Relaxed structures: Sr2Zn3InGe4

The amount of Si in Sr2Zn3InGe4 was varied, by putting it in place of one Ge atom (site 3 of 3) in cells of 20 and 10 atoms. In each cell the atoms and the lattice relaxed.

Sr2Zn3InGe4 (P-4m2), relaxed in PBEsol (Quantum ESPRESSO):
{"group": "P-4m2", "cell": {"a": 4.45, "c": 10.591}, "sites": [["Ge", "1c", 0.5, 0.5, 0.5], ["Ge", "1d", 0, 0, 0.5], ["Ge", "2g", 0, 0.5, 0.8553], ["In", "1b", 0.5, 0.5, 0], ["Sr", "2g", 0, 0.5, 0.2624], ["Zn", "1a", 0, 0, 0], ["Zn", "2g", 0, 0.5, 0.623]]}

Sr2Zn3InGe4 (P-4m2), relaxed in LDA (SIESTA):
{"group": "P-4m2", "cell": {"a": 4.429, "c": 10.486}, "sites": [["Ge", "1c", 0.5, 0.5, 0.5], ["Ge", "1d", 0, 0, 0.5], ["Ge", "2g", 0, 0.5, 0.855], ["In", "1b", 0.5, 0.5, 0], ["Sr", "2g", 0, 0.5, 0.2628], ["Zn", "1a", 0, 0, 0], ["Zn", "2g", 0, 0.5, 0.6223]]}

Si substituting for Ge (site 3 of 3) in Sr2Zn3InGe4 (P-4m2), 12.5% Si, relaxed in r2SCAN (VASP):
20
Lattice="-4.4997 4.4844 0 -4.4997 -4.4844 0 4.4997 0 10.6097" pbc="T T T"
Ge -6.75 0 1.517
Ge -2.25 0 1.517
Sr -4.5 -2.242 2.756
Sr -4.5 2.242 2.792
Zn -6.75 0 4.001
Zn -2.25 0 4.001
Ge -2.268 -2.242 5.313
Ge -4.5 -0.019 5.307
Ge 0 0.019 5.307
Ge -2.232 2.242 5.313
Zn 0 -2.242 6.597
Zn 0 2.242 6.67
Sr -2.25 0 7.832
Sr 2.25 0 7.832
Ge 0 -2.242 9.082
Si 0 2.242 9.112
Zn 0 0.032 10.589
In -2.24 2.242 10.594
In 2.24 2.242 10.594
Zn 0 4.453 10.589

Si substituting for Ge (site 3 of 3) in Sr2Zn3InGe4 (P-4m2), 12.5% Si, relaxed in PBEsol (Quantum ESPRESSO):
20
Lattice="-4.4531 4.4473 0 -4.4531 -4.4473 0 4.4531 0 10.5157" pbc="T T T"
Ge -6.68 0 1.51
Ge -2.227 0 1.51
Sr -4.453 -2.224 2.724
Sr -4.453 2.224 2.757
Zn -6.68 0 3.968
Zn -2.227 0 3.968
Ge -2.244 -2.224 5.265
Ge -4.453 -0.017 5.263
Ge 0 0.017 5.263
Ge -2.209 2.224 5.265
Zn 0 -2.224 6.536
Zn 0 2.224 6.611
Sr -2.227 0 7.774
Sr 2.227 0 7.774
Ge 0 -2.224 8.994
Si 0 2.224 9.022
Zn 0 0.027 10.491
In -2.214 2.224 10.501
In 2.214 2.224 10.501
Zn 0 4.42 10.491

Si substituting for Ge (site 3 of 3) in Sr2Zn3InGe4 (P-4m2), 12.5% Si, relaxed in LDA (SIESTA):
20
Lattice="-4.4331 4.4238 0 -4.4331 -4.4238 0 4.4331 0 10.417" pbc="T T T"
Ge -6.65 0 1.499
Ge -2.217 0 1.499
Sr -4.433 -2.212 2.703
Sr -4.433 2.212 2.731
Zn -6.65 0 3.937
Zn -2.217 0 3.937
Ge -2.234 -2.212 5.216
Ge -4.433 -0.017 5.213
Ge 0 0.017 5.213
Ge -2.199 2.212 5.216
Zn 0 -2.212 6.468
Zn 0 2.212 6.546
Sr -2.217 0 7.697
Sr 2.217 0 7.697
Ge 0 -2.212 8.907
Si 0 2.212 8.941
Zn 0 0.028 10.391
In -2.207 2.212 10.402
In 2.207 2.212 10.402
Zn 0 4.395 10.391

Si substituting for Ge (site 3 of 3) in Sr2Zn3InGe4 (P-4m2), 25% Si, relaxed in r2SCAN (VASP):
10
Lattice="4.4898 0 0 0 4.4721 0 0 0 10.6072" pbc="T T T"
Ge 2.245 0 1.516
Sr 0 2.236 2.783
Zn 2.245 0 4.006
Ge 0 0 5.313
Ge 2.245 2.236 5.315
Zn 0 2.236 6.655
Sr 2.245 0 7.818
Si 0 2.236 9.098
Zn 0 0 10.562
In 2.245 2.236 10.577

Si substituting for Ge (site 3 of 3) in Sr2Zn3InGe4 (P-4m2), 25% Si, relaxed in PBEsol (Quantum ESPRESSO):
10
Lattice="4.441 0 0 0 4.4327 0 0 0 10.5142" pbc="T T T"
Ge 2.221 0 1.505
Sr 0 2.216 2.744
Zn 2.221 0 3.963
Ge 0 0 5.268
Ge 2.221 2.216 5.269
Zn 0 2.216 6.603
Sr 2.221 0 7.767
Si 0 2.216 9.014
Zn 0 0 10.467
In 2.221 2.216 10.486

Si substituting for Ge (site 3 of 3) in Sr2Zn3InGe4 (P-4m2), 25% Si, relaxed in LDA (SIESTA):
10
Lattice="4.4222 0 0 0 4.4075 0 0 0 10.4125" pbc="T T T"
Ge 2.211 0 1.494
Sr 0 2.204 2.719
Zn 2.211 0 3.932
Ge 0 0 5.216
Ge 2.211 2.204 5.219
Zn 0 2.204 6.536
Sr 2.211 0 7.685
Si 0 2.204 8.929
Zn 0 0 10.364
In 2.211 2.204 10.382
